Tetragonal Mg4CdS4Te from first principles

This crystal was derived from Pb4HgS4Te (I4/m; itself made from PbS by substitution) by replacing Hg by Cd, then replacing Pb by Mg.

Structure relaxed by r2SCAN in the program VASP. Also run on that structure: the hybrid HSE06 (VASP). Relaxed separately: PBEsol (VASP).

Computing times, on virtual CPUs of a shared Intel Xeon server
Method | k-points | One run
r2SCAN (VASP) | 6×6×6 | not given
r2SCAN (GPAW) | 6×6×6 | 12 min on 8 CPUs
PBEsol (VASP) | 6×6×6 | not given
HSE06 (VASP) | 6×6×6 | not given
sX-LDA (VASP) | 3×3×3 | not given
One run is the wall time to compute the 10-atom cell from scratch, at fixed geometry with those k-points, plus any analysis of its bands, orbitals and charges, which differs between methods. HSE06 (VASP) takes its exact exchange from every second k-point along each axis.

Spin-orbit coupling is left out of the properties listed below, though the crystal holds Te. The formation energy's elemental references include the S8 molecule.

The crystal is tetragonal (I4/m). Its primitive cell in JSON:
{"lattice_angstrom": [[-4.2783, -2.7182, 4.2783], [4.2783, -2.7182, -4.2783], [4.2783, 2.7182, 4.2783]], "species": ["S", "S", "S", "S", "Te", "Cd", "Mg", "Mg", "Mg", "Mg"], "fractional": [[0.6083, 0.1876, 0.7959], [0.1876, 0.3917, 0.5794], [0.8124, 0.6083, 0.4206], [0.3917, 0.8124, 0.2041], [0.0, 0.0, 0.0], [0.5, 0.5, 0.0], [0.1138, 0.6778, 0.7916], [0.6778, 0.8862, 0.564], [0.3222, 0.1138, 0.436], [0.8862, 0.3222, 0.2084]]}

Method | Band gap (eV) | Formation energy (eV/atom) | Volume per atom (Å³) | Harmonic-mean electron mass (m_e)
r2SCAN | 1.52 | −1.302 | 19.90 | 0.354
HSE06 | 1.90 | n/a | n/a | n/a
PBEsol | 1.03 | −1.128 | 19.58 | 0.328

In r2SCAN the gap is indirect; the valence edge is mainly S p and Te p.

At 0 K, the machine-learned potential SevenNet-l3i5 finds a vibration that is very soft or unstable.